Relaxed structures: GaAl3PAs3

In GaAl3PAs3, a fraction x of the Al atoms was replaced by In. Every composition used one cell of 8 atoms with 3 of these sites, and the atoms and the lattice relaxed.

GaAl3PAs3 (Pmm2), relaxed in HSE06 (our DFT code):
{"group": "Pmm2", "cell": {"a": 3.982, "b": 7.966, "c": 5.622}, "sites": [["Al", "1c", 0.5, 0, 0.4967], ["Al", "2g", 0, 0.2568, 0.9957], ["As", "1a", 0, 0, 0.7508], ["As", "2h", 0.5, 0.2533, 0.2495], ["Ga", "1d", 0.5, 0.5, 0.5117], ["P", "1b", 0, 0.5, 0.7504]]}

GaAl3PAs3 (Pmm2), relaxed in AM05 (VASP):
{"group": "Pmm2", "cell": {"a": 3.981, "b": 7.968, "c": 5.618}, "sites": [["Al", "1c", 0.5, 0, 0.4965], ["Al", "2g", 0, 0.2574, 0.9955], ["As", "1a", 0, 0, 0.7515], ["As", "2h", 0.5, 0.2541, 0.25], ["Ga", "1d", 0.5, 0.5, 0.5121], ["P", "1b", 0, 0.5, 0.7489]]}

GaAl3PAs3 (Pmm2), relaxed in r2SCAN-L (VASP):
{"group": "Pmm2", "cell": {"a": 3.978, "b": 7.951, "c": 5.61}, "sites": [["Al", "1c", 0.5, 0, 0.4957], ["Al", "2g", 0, 0.2567, 0.9952], ["As", "1a", 0, 0, 0.75], ["As", "2h", 0.5, 0.2534, 0.2491], ["Ga", "1d", 0.5, 0.5, 0.5138], ["P", "1b", 0, 0.5, 0.7519]]}

GaAl3PAs3 (Pmm2), relaxed in MS2 (GPAW):
{"group": "Pmm2", "cell": {"a": 3.989, "b": 7.966, "c": 5.625}, "sites": [["Al", "1c", 0.5, 0, 0.4972], ["Al", "2g", 0, 0.2569, 0.9958], ["As", "1a", 0, 0, 0.7508], ["As", "2h", 0.5, 0.2528, 0.249], ["Ga", "1d", 0.5, 0.5, 0.5106], ["P", "1b", 0, 0.5, 0.7518]]}

GaAl3PAs3 (Pmm2), relaxed in HISS (our DFT code):
{"group": "Pmm2", "cell": {"a": 3.96, "b": 7.924, "c": 5.603}, "sites": [["Al", "1c", 0.5, 0, 0.4969], ["Al", "2g", 0, 0.257, 0.9957], ["As", "1a", 0, 0, 0.7511], ["As", "2h", 0.5, 0.2537, 0.25], ["Ga", "1d", 0.5, 0.5, 0.5113], ["P", "1b", 0, 0.5, 0.7493]]}

GaAl3PAs3 (Pmm2), relaxed in LDA (SIESTA):
{"group": "Pmm2", "cell": {"a": 3.957, "b": 7.919, "c": 5.582}, "sites": [["Al", "1c", 0.5, 0, 0.4968], ["Al", "2g", 0, 0.2571, 0.9956], ["As", "1a", 0, 0, 0.7514], ["As", "2h", 0.5, 0.2535, 0.2496], ["Ga", "1d", 0.5, 0.5, 0.5116], ["P", "1b", 0, 0.5, 0.7499]]}

GaAl2InPAs3 (Pm), relaxed in HSE06 (our DFT code):
{"group": "Pm", "cell": {"a": 5.733, "b": 4.047, "c": 8.114, "beta": 90.14}, "sites": [["Al", "1a", 0.9943, 0, 0.7434], ["Al", "1b", 0.4968, 0.5, 0.9927], ["As", "1a", 0.7404, 0, 0.9867], ["As", "1b", 0.2414, 0.5, 0.7469], ["As", "1b", 0.2797, 0.5, 0.2529], ["Ga", "1b", 0.5109, 0.5, 0.5086], ["In", "1a", 0.9958, 0, 0.256], ["P", "1a", 0.7405, 0, 0.5128]]}

GaAl2InPAs3 (Pm), relaxed in PBEsol (our DFT code):
{"group": "Pm", "cell": {"a": 5.714, "b": 4.037, "c": 8.094, "beta": 90.15}, "sites": [["Al", "1a", 0.9947, 0, 0.7429], ["Al", "1b", 0.4968, 0.5, 0.9927], ["As", "1a", 0.7411, 0, 0.9869], ["As", "1b", 0.2419, 0.5, 0.7462], ["As", "1b", 0.2799, 0.5, 0.2534], ["Ga", "1b", 0.5111, 0.5, 0.5085], ["In", "1a", 0.9954, 0, 0.2567], ["P", "1a", 0.7391, 0, 0.5127]]}

GaAl2InPAs3 (Pm), relaxed in r2SCAN (our DFT code):
{"group": "Pm", "cell": {"a": 5.729, "b": 4.042, "c": 8.108, "beta": 90.15}, "sites": [["Al", "1a", 0.9946, 0, 0.7433], ["Al", "1b", 0.4972, 0.5, 0.9926], ["As", "1a", 0.7406, 0, 0.9864], ["As", "1b", 0.2416, 0.5, 0.7467], ["As", "1b", 0.2805, 0.5, 0.2529], ["Ga", "1b", 0.5104, 0.5, 0.5085], ["In", "1a", 0.9956, 0, 0.2563], ["P", "1a", 0.7396, 0, 0.5132]]}

GaAl2InPAs3 (Pm), relaxed in AM05 (VASP):
{"group": "Pm", "cell": {"a": 5.726, "b": 4.044, "c": 8.109, "beta": 90.14}, "sites": [["Al", "1a", 0.9943, 0, 0.7428], ["Al", "1b", 0.4968, 0.5, 0.9927], ["As", "1a", 0.7412, 0, 0.9872], ["As", "1b", 0.2421, 0.5, 0.746], ["As", "1b", 0.2795, 0.5, 0.2535], ["Ga", "1b", 0.5113, 0.5, 0.5083], ["In", "1a", 0.9957, 0, 0.2569], ["P", "1a", 0.7392, 0, 0.5125]]}

GaAl2InPAs3 (Pm), relaxed in r2SCAN-L (VASP):
{"group": "Pm", "cell": {"a": 5.731, "b": 4.045, "c": 8.109, "beta": 90.13}, "sites": [["Al", "1a", 0.9938, 0, 0.7436], ["Al", "1b", 0.4957, 0.5, 0.9916], ["As", "1a", 0.7387, 0, 0.9856], ["As", "1b", 0.24, 0.5, 0.7468], ["As", "1b", 0.2822, 0.5, 0.2529], ["Ga", "1b", 0.513, 0.5, 0.5095], ["In", "1a", 0.9954, 0, 0.2559], ["P", "1a", 0.7411, 0, 0.5141]]}

GaAl2InPAs3 (Pm), relaxed in MS2 (GPAW):
{"group": "Pm", "cell": {"a": 5.732, "b": 4.047, "c": 8.107, "beta": 90.14}, "sites": [["Al", "1a", 0.9947, 0, 0.743], ["Al", "1b", 0.4972, 0.5, 0.9932], ["As", "1a", 0.7406, 0, 0.9865], ["As", "1b", 0.241, 0.5, 0.7477], ["As", "1b", 0.2788, 0.5, 0.2529], ["Ga", "1b", 0.5099, 0.5, 0.509], ["In", "1a", 0.9959, 0, 0.2551], ["P", "1a", 0.7419, 0, 0.5126]]}

GaAl2InPAs3 (Pm), relaxed in HISS (our DFT code):
{"group": "Pm", "cell": {"a": 5.71, "b": 4.022, "c": 8.063, "beta": 90.13}, "sites": [["Al", "1a", 0.9946, 0, 0.7431], ["Al", "1b", 0.497, 0.5, 0.993], ["As", "1a", 0.7412, 0, 0.9871], ["As", "1b", 0.2423, 0.5, 0.7464], ["As", "1b", 0.2787, 0.5, 0.2534], ["Ga", "1b", 0.5107, 0.5, 0.5082], ["In", "1a", 0.9957, 0, 0.2563], ["P", "1a", 0.7398, 0, 0.5124]]}

GaAl2InPAs3 (Pm), relaxed in LDA (SIESTA):
{"group": "Pm", "cell": {"a": 5.686, "b": 4.018, "c": 8.056, "beta": 90.14}, "sites": [["Al", "1a", 0.9952, 0, 0.7433], ["Al", "1b", 0.4971, 0.5, 0.9926], ["As", "1a", 0.7409, 0, 0.9867], ["As", "1b", 0.2418, 0.5, 0.7466], ["As", "1b", 0.2794, 0.5, 0.2528], ["Ga", "1b", 0.5108, 0.5, 0.5083], ["In", "1a", 0.995, 0, 0.2566], ["P", "1a", 0.7398, 0, 0.5131]]}

GaAlIn2PAs3 (Pmm2), relaxed in HSE06 (our DFT code):
{"group": "Pmm2", "cell": {"a": 4.116, "b": 8.26, "c": 5.852}, "sites": [["Al", "1c", 0.5, 0, 0.4972], ["As", "1a", 0, 0, 0.73], ["As", "2h", 0.5, 0.2527, 0.2705], ["Ga", "1d", 0.5, 0.5, 0.5103], ["In", "2g", 0, 0.2559, 0.9956], ["P", "1b", 0, 0.5, 0.7303]]}

GaAlIn2PAs3 (Pmm2), relaxed in AM05 (VASP):
{"group": "Pmm2", "cell": {"a": 4.112, "b": 8.255, "c": 5.838}, "sites": [["Al", "1c", 0.5, 0, 0.4972], ["As", "1a", 0, 0, 0.7309], ["As", "2h", 0.5, 0.2533, 0.2706], ["Ga", "1d", 0.5, 0.5, 0.5107], ["In", "2g", 0, 0.2566, 0.9954], ["P", "1b", 0, 0.5, 0.7293]]}

GaAlIn2PAs3 (Pmm2), relaxed in r2SCAN-L (VASP):
{"group": "Pmm2", "cell": {"a": 4.116, "b": 8.257, "c": 5.874}, "sites": [["Al", "1c", 0.5, 0, 0.4979], ["As", "1a", 0, 0, 0.7283], ["As", "2h", 0.5, 0.2522, 0.2718], ["Ga", "1d", 0.5, 0.5, 0.5105], ["In", "2g", 0, 0.256, 0.9954], ["P", "1b", 0, 0.5, 0.7291]]}

GaAlIn2PAs3 (Pmm2), relaxed in HISS (our DFT code):
{"group": "Pmm2", "cell": {"a": 4.088, "b": 8.203, "c": 5.824}, "sites": [["Al", "1c", 0.5, 0, 0.4973], ["As", "1a", 0, 0, 0.7312], ["As", "2h", 0.5, 0.2532, 0.27], ["Ga", "1d", 0.5, 0.5, 0.5101], ["In", "2g", 0, 0.2562, 0.9956], ["P", "1b", 0, 0.5, 0.7301]]}

GaAlIn2PAs3 (Pmm2), relaxed in LDA (SIESTA):
{"group": "Pmm2", "cell": {"a": 4.086, "b": 8.2, "c": 5.792}, "sites": [["Al", "1c", 0.5, 0, 0.4976], ["As", "1a", 0, 0, 0.7304], ["As", "2h", 0.5, 0.2528, 0.2707], ["Ga", "1d", 0.5, 0.5, 0.5101], ["In", "2g", 0, 0.2564, 0.9955], ["P", "1b", 0, 0.5, 0.7296]]}

GaIn3PAs3 (Pmm2), relaxed in AM05 (VASP):
{"group": "Pmm2", "cell": {"a": 4.184, "b": 8.434, "c": 5.935}, "sites": [["As", "1a", 0, 0, 0.7611], ["As", "2h", 0.5, 0.2655, 0.2611], ["Ga", "1d", 0.5, 0.5, 0.5086], ["In", "1c", 0.5, 0, 0.4966], ["In", "2g", 0, 0.2649, 0.9946], ["P", "1b", 0, 0.5, 0.7223]]}

GaIn3PAs3 (Pmm2), relaxed in r2SCAN-L (VASP):
{"group": "Pmm2", "cell": {"a": 4.203, "b": 8.46, "c": 5.951}, "sites": [["As", "1a", 0, 0, 0.7607], ["As", "2h", 0.5, 0.2663, 0.2612], ["Ga", "1d", 0.5, 0.5, 0.5096], ["In", "1c", 0.5, 0, 0.4962], ["In", "2g", 0, 0.265, 0.9948], ["P", "1b", 0, 0.5, 0.7217]]}

GaIn3PAs3 (Pmm2), relaxed in MS2 (GPAW):
{"group": "Pmm2", "cell": {"a": 4.185, "b": 8.416, "c": 5.929}, "sites": [["As", "1a", 0, 0, 0.7601], ["As", "2h", 0.5, 0.2646, 0.2601], ["Ga", "1d", 0.5, 0.5, 0.5078], ["In", "1c", 0.5, 0, 0.497], ["In", "2g", 0, 0.2638, 0.9956], ["P", "1b", 0, 0.5, 0.7239]]}

GaIn3PAs3 (Pmm2), relaxed in HISS (our DFT code):
{"group": "Pmm2", "cell": {"a": 4.16, "b": 8.371, "c": 5.91}, "sites": [["As", "1a", 0, 0, 0.7601], ["As", "2h", 0.5, 0.2653, 0.2605], ["Ga", "1d", 0.5, 0.5, 0.5082], ["In", "1c", 0.5, 0, 0.4968], ["In", "2g", 0, 0.2642, 0.9952], ["P", "1b", 0, 0.5, 0.7234]]}

GaIn3PAs3 (Pmm2), relaxed in LDA (SIESTA):
{"group": "Pmm2", "cell": {"a": 4.154, "b": 8.37, "c": 5.888}, "sites": [["As", "1a", 0, 0, 0.7609], ["As", "2h", 0.5, 0.2654, 0.2609], ["Ga", "1d", 0.5, 0.5, 0.509], ["In", "1c", 0.5, 0, 0.4961], ["In", "2g", 0, 0.2646, 0.9948], ["P", "1b", 0, 0.5, 0.7226]]}
